Computed properties of PdMnS2 (Pmm2)

This crystal was derived from PdPtS2 (Pmm2; itself made from PtS by substitution) by replacing Pt by Mn.

How was it computed?
The geometry is from PBEsol (VASP, 500 eV cutoff) under symmetry constraints. Values from the machine-learned potential PET-OMat-S follow a separate relaxation.

Computing times, on virtual CPUs of a shared server
Method | k-points | One run
PBEsol (VASP) | 11×6×6 | 3.1 min on 6 CPUs
PET-OMat-S | n/a | under 1 s on 1 CPU
One run is the wall time to compute the 8-atom cell from scratch, at fixed geometry with those k-points, plus any analysis of its bands, orbitals and charges, which differs between methods.

A machine-learned potential finds that this structure, once disturbed, distorts and gains at least 6 meV per atom. The formation energy's elemental references include antiferromagnetic fcc Mn and the S8 molecule. Bulk PdMnS2 was computed with parallel spins. At its relaxed geometry under PBEsol, one antiparallel start ends about 45 meV per magnetic atom lower, so the moment, gap and stability given are not the ground state's.

Where are the atoms?
data_PdMnS2
_symmetry_space_group_name_H-M 'Pmm2'
_symmetry_Int_Tables_number 25
_cell_length_a 3.416
_cell_length_b 6.256
_cell_length_c 6.823
_cell_angle_alpha 90
_cell_angle_beta 90
_cell_angle_gamma 90
loop_
_atom_site_label
_atom_site_fract_x
_atom_site_fract_y
_atom_site_fract_z
S1 0 0.2535 0.0122
S2 0 0.2458 0.4969
Pd1 0.5 0 0.034
Pd2 0 0.5 0.7519
Mn1 0 0.5 0.2555
Mn2 0.5 0 0.4404

What does the calculation predict?
Property | Method and value
Formation energy (eV/atom) | PBEsol gives −0.355, PET-OMat-S gives −0.391
Spin moment per atom (μB) | PBEsol gives 0.89
Volume per atom (Å³) | PBEsol gives 18.23, PET-OMat-S gives 19.30
Bulk modulus (GPa) | PET-OMat-S gives 54

It has no band gap in PBEsol, and the states at the Fermi level are mainly Mn d and Pd d.

What is known of its stability?
At 0 K, PET-OMat-S finds it unstable, with imaginary vibration in a supercell of 64 atoms (down to 98i cm⁻¹).